Relaxed structures: BiInO3

In BiInO3, a fraction x of the Bi atoms was replaced by Sb. Every composition used one cell of 20 atoms with 4 of these sites, and the atoms and the lattice relaxed.

BiInO3 (Pnma), relaxed in rev-vdW-DF2 (VASP):
{"group": "Pnma", "cell": {"a": 6.061, "b": 8.14, "c": 5.643}, "sites": [["Bi", "4c", 0.0485, 0.25, 0.488], ["In", "4a", 0, 0, 0], ["O", "4c", 0.0496, 0.75, 0.1317], ["O", "8d", 0.1841, 0.5573, 0.6722]]}

BiInO3 (Pnma), relaxed in HSE12 (our DFT code):
{"group": "Pnma", "cell": {"a": 6.025, "b": 8.083, "c": 5.57}, "sites": [["Bi", "4c", 0.0383, 0.25, 0.4878], ["In", "4a", 0, 0, 0], ["O", "4c", 0.0441, 0.75, 0.1351], ["O", "8d", 0.1836, 0.5584, 0.6679]]}

Bi3SbIn4O12 (Pm), relaxed in PBEsol (our DFT code):
{"group": "Pm", "cell": {"a": 5.562, "b": 8.059, "c": 6.053, "beta": 90.64}, "sites": [["Bi", "1a", 0.5202, 0, 0.951], ["Bi", "1a", 0.9892, 0, 0.4515], ["Bi", "1b", 0.011, 0.5, 0.5469], ["In", "2c", 0.0019, 0.2508, 0.0022], ["In", "2c", 0.5018, 0.2514, 0.4928], ["O", "1a", 0.1377, 0, 0.0462], ["O", "1a", 0.3715, 0, 0.5497], ["O", "1b", 0.6342, 0.5, 0.4583], ["O", "1b", 0.8457, 0.5, 0.9478], ["O", "2c", 0.1567, 0.2977, 0.3262], ["O", "2c", 0.3383, 0.3172, 0.8189], ["O", "2c", 0.6737, 0.1902, 0.1838], ["O", "2c", 0.829, 0.1926, 0.6888], ["Sb", "1b", 0.4877, 0.5, 0.0234]]}

Bi3SbIn4O12 (Pm), relaxed in HSE06 (our DFT code):
{"group": "Pm", "cell": {"a": 5.552, "b": 8.08, "c": 6.068, "beta": 90.77}, "sites": [["Bi", "1a", 0.5183, 0, 0.9593], ["Bi", "1a", 0.9894, 0, 0.461], ["Bi", "1b", 0.012, 0.5, 0.5404], ["In", "2c", 0.0001, 0.2506, 0.0033], ["In", "2c", 0.5022, 0.2516, 0.4921], ["O", "1a", 0.1392, 0, 0.0428], ["O", "1a", 0.3702, 0, 0.5463], ["O", "1b", 0.6363, 0.5, 0.4654], ["O", "1b", 0.8426, 0.5, 0.9497], ["O", "2c", 0.1552, 0.3001, 0.3248], ["O", "2c", 0.341, 0.3185, 0.818], ["O", "2c", 0.6708, 0.1881, 0.1843], ["O", "2c", 0.8336, 0.192, 0.6881], ["Sb", "1b", 0.4861, 0.5, 0.0142]]}

Bi3SbIn4O12 (Pm), relaxed in HSE12 (our DFT code):
{"group": "Pm", "cell": {"a": 5.534, "b": 8.058, "c": 6.057, "beta": 90.77}, "sites": [["Bi", "1a", 0.5182, 0, 0.96], ["Bi", "1a", 0.9893, 0, 0.462], ["Bi", "1b", 0.0123, 0.5, 0.5398], ["In", "2c", 0.5021, 0.2517, 0.4921], ["In", "2c", 0, 0.2506, 0.0034], ["O", "1a", 0.1393, 0, 0.0419], ["O", "1a", 0.3699, 0, 0.5455], ["O", "1b", 0.6367, 0.5, 0.4665], ["O", "1b", 0.8421, 0.5, 0.9503], ["O", "2c", 0.1547, 0.3002, 0.3246], ["O", "2c", 0.3419, 0.3185, 0.818], ["O", "2c", 0.6701, 0.1881, 0.1842], ["O", "2c", 0.8346, 0.1922, 0.6879], ["Sb", "1b", 0.4858, 0.5, 0.0135]]}

BiSbIn2O6 (Pmn21), relaxed in PBEsol (our DFT code):
{"group": "Pmn2_1", "cell": {"a": 8.019, "b": 6.087, "c": 5.521}, "sites": [["Bi", "2a", 0, 0.7012, 0.5192], ["In", "4b", 0.2494, 0.7595, 0.0038], ["O", "2a", 0, 0.3045, 0.3499], ["O", "2a", 0, 0.7887, 0.1391], ["O", "4b", 0.183, 0.4358, 0.8401], ["O", "4b", 0.2014, 0.9224, 0.6574], ["Sb", "2a", 0, 0.2264, 0.9892]]}

BiSbIn2O6 (Pmn21), relaxed in rev-vdW-DF2 (VASP):
{"group": "Pmn2_1", "cell": {"a": 8.081, "b": 6.121, "c": 5.563}, "sites": [["Bi", "2a", 0, 0.6999, 0.5192], ["In", "4b", 0.2493, 0.7594, 0.0038], ["O", "2a", 0, 0.3056, 0.3504], ["O", "2a", 0, 0.7901, 0.1379], ["O", "4b", 0.1827, 0.4358, 0.8392], ["O", "4b", 0.2008, 0.9229, 0.6585], ["Sb", "2a", 0, 0.2256, 0.9896]]}

BiSbIn2O6 (Pmn21), relaxed in HSE06 (our DFT code):
{"group": "Pmn2_1", "cell": {"a": 8.043, "b": 6.11, "c": 5.515}, "sites": [["Bi", "2a", 0, 0.7079, 0.5183], ["In", "4b", 0.2488, 0.7618, 0.0018], ["O", "2a", 0, 0.3026, 0.3473], ["O", "2a", 0, 0.7826, 0.1408], ["O", "4b", 0.1823, 0.4369, 0.8451], ["O", "4b", 0.1969, 0.9249, 0.656], ["Sb", "2a", 0, 0.2385, 0.9876]]}

BiSbIn2O6 (Pmn21), relaxed in HSE12 (our DFT code):
{"group": "Pmn2_1", "cell": {"a": 8.022, "b": 6.098, "c": 5.5}, "sites": [["Bi", "2a", 0, 0.7086, 0.5183], ["In", "4b", 0.2488, 0.762, 0.0016], ["O", "2a", 0, 0.3019, 0.3467], ["O", "2a", 0, 0.7817, 0.141], ["O", "4b", 0.1825, 0.4368, 0.8463], ["O", "4b", 0.1965, 0.9251, 0.6556], ["Sb", "2a", 0, 0.2394, 0.9871]]}

BiSbIn2O6 (Pmn21), relaxed in LDA (CP2K):
{"group": "Pmn2_1", "cell": {"a": 7.956, "b": 6.066, "c": 5.515}, "sites": [["Bi", "2a", 0, 0.7013, 0.5171], ["In", "4b", 0.2499, 0.7574, 0.0037], ["O", "2a", 0, 0.3032, 0.3519], ["O", "2a", 0, 0.7929, 0.1376], ["O", "4b", 0.186, 0.435, 0.8395], ["O", "4b", 0.2037, 0.9233, 0.6585], ["Sb", "2a", 0, 0.2203, 0.9899]]}

BiSb3In4O12 (Pm), relaxed in PBEsol (our DFT code):
{"group": "Pm", "cell": {"a": 5.502, "b": 7.985, "c": 6.099, "beta": 90.81}, "sites": [["Bi", "1b", 0.0174, 0.5, 0.5465], ["In", "2c", 0.0012, 0.2476, 0.0061], ["In", "2c", 0.5019, 0.2485, 0.4966], ["O", "1a", 0.1609, 0, 0.0451], ["O", "1a", 0.3479, 0, 0.5506], ["O", "1b", 0.6344, 0.5, 0.4579], ["O", "1b", 0.8455, 0.5, 0.9475], ["O", "2c", 0.1564, 0.3, 0.3217], ["O", "2c", 0.3389, 0.3181, 0.8138], ["O", "2c", 0.6503, 0.1887, 0.174], ["O", "2c", 0.853, 0.1895, 0.6793], ["Sb", "1a", 0.5179, 0, 0.9724], ["Sb", "1a", 0.9892, 0, 0.4744], ["Sb", "1b", 0.4834, 0.5, 0.0225]]}

BiSb3In4O12 (Pm), relaxed in HSE06 (our DFT code):
{"group": "Pm", "cell": {"a": 5.491, "b": 8.018, "c": 6.123, "beta": 90.87}, "sites": [["Bi", "1b", 0.0167, 0.5, 0.5385], ["In", "2c", 0.0012, 0.2474, 0.0071], ["In", "2c", 0.4997, 0.2488, 0.4949], ["O", "1a", 0.1632, 0, 0.0411], ["O", "1a", 0.345, 0, 0.5464], ["O", "1b", 0.6356, 0.5, 0.4641], ["O", "1b", 0.8441, 0.5, 0.949], ["O", "2c", 0.1532, 0.3034, 0.3199], ["O", "2c", 0.344, 0.3193, 0.8122], ["O", "2c", 0.6475, 0.1859, 0.1762], ["O", "2c", 0.8575, 0.1879, 0.6815], ["Sb", "1a", 0.5187, 0, 0.9807], ["Sb", "1a", 0.9868, 0, 0.4857], ["Sb", "1b", 0.4836, 0.5, 0.0111]]}

BiSb3In4O12 (Pm), relaxed in HSE12 (our DFT code):
{"group": "Pm", "cell": {"a": 5.474, "b": 7.996, "c": 6.11, "beta": 90.86}, "sites": [["Bi", "1b", 0.0167, 0.5, 0.5379], ["In", "2c", 0.0012, 0.2473, 0.0072], ["In", "2c", 0.4995, 0.2488, 0.4947], ["O", "1a", 0.1636, 0, 0.0402], ["O", "1a", 0.3445, 0, 0.5455], ["O", "1b", 0.6358, 0.5, 0.4652], ["O", "1b", 0.844, 0.5, 0.9496], ["O", "2c", 0.1524, 0.3034, 0.3199], ["O", "2c", 0.345, 0.3192, 0.8122], ["O", "2c", 0.6468, 0.1859, 0.1761], ["O", "2c", 0.8584, 0.188, 0.6816], ["Sb", "1a", 0.5189, 0, 0.9812], ["Sb", "1a", 0.9864, 0, 0.4864], ["Sb", "1b", 0.4836, 0.5, 0.0104]]}

SbInO3 (Pnma), relaxed in HSE12 (our DFT code):
{"group": "Pnma", "cell": {"a": 6.129, "b": 7.97, "c": 5.445}, "sites": [["In", "4a", 0, 0, 0], ["O", "4c", 0.0439, 0.75, 0.1583], ["O", "8d", 0.1816, 0.5636, 0.6426], ["Sb", "4c", 0.0136, 0.25, 0.4826]]}

SbInO3 (Pnma), relaxed in LDA (CP2K):
{"group": "Pnma", "cell": {"a": 6.083, "b": 7.881, "c": 5.472}, "sites": [["In", "4a", 0, 0, 0], ["O", "4c", 0.0501, 0.75, 0.154], ["O", "8d", 0.1786, 0.5588, 0.6503], ["Sb", "4c", 0.0298, 0.25, 0.4846]]}
